Relaxed structures: Nb3AlC2

One point defect at a time was put into Nb3AlC2: Nb-on-Al antisite; Nb vacancy (3-fold site). The perfect cell has 48 atoms. Its lattice was held, and the atoms relaxed.

A neutral Nb-on-Al antisite in Nb3AlC2 (P63/mmc), 48-atom cell, relaxed in PBEsol (Quantum ESPRESSO):
{"group": "P-6m2", "cell": {"a": 6.194, "c": 19.05}, "sites": [["Al", "1a", 0, 0, 0], ["Al", "3j", 0.5001, 0.0001, 0], ["Al", "3k", 0.0123, 0.5061, 0.5], ["C", "2h", "1/3", "2/3", 0.317], ["C", "2i", "2/3", "1/3", 0.1796], ["C", "6n", 0.1666, 0.3332, 0.1799], ["C", "6n", 0.3354, 0.1677, 0.3179], ["Nb", "1b", 0, 0, 0.5], ["Nb", "2g", 0, 0, 0.249], ["Nb", "2h", "1/3", "2/3", 0.1163], ["Nb", "2i", "2/3", "1/3", 0.3828], ["Nb", "6n", 0.1669, 0.3338, 0.3808], ["Nb", "6n", 0.3332, 0.1666, 0.1164], ["Nb", "6n", 0.5005, 0.001, 0.2486]]}

A neutral Nb vacancy (3-fold site) in Nb3AlC2 (P63/mmc), 48-atom cell, relaxed in PBEsol (Quantum ESPRESSO):
{"group": "P3m1", "cell": {"a": 6.194, "c": 19.05}, "sites": [["Al", "1a", 0, 0, 0.2529], ["Al", "1a", 0, 0, 0.7492], ["Al", "3d", 0.0139, 0.5069, 0.2527], ["Al", "3d", 0.5004, 0.0009, 0.7492], ["C", "1b", "1/3", "2/3", 0.568], ["C", "1b", "1/3", "2/3", 0.931], ["C", "1c", "2/3", "1/3", 0.0699], ["C", "1c", "2/3", "1/3", 0.4282], ["C", "3d", 0.1659, 0.3317, 0.4291], ["C", "3d", 0.1661, 0.3322, 0.0698], ["C", "3d", 0.333, 0.1665, 0.931], ["C", "3d", 0.3339, 0.1669, 0.5683], ["Nb", "1a", 0, 0, 0.0002], ["Nb", "1a", 0, 0, 0.5042], ["Nb", "1b", "1/3", "2/3", 0.1332], ["Nb", "1c", "2/3", "1/3", 0.6302], ["Nb", "1c", "2/3", "1/3", 0.8671], ["Nb", "3d", 0.0018, 0.5009, 0.4972], ["Nb", "3d", 0.1668, 0.3336, 0.8669], ["Nb", "3d", 0.1671, 0.3342, 0.631], ["Nb", "3d", 0.3265, 0.1633, 0.3703], ["Nb", "3d", 0.3331, 0.1665, 0.1331], ["Nb", "3d", 0.5001, 0.0001, 0.0007]]}
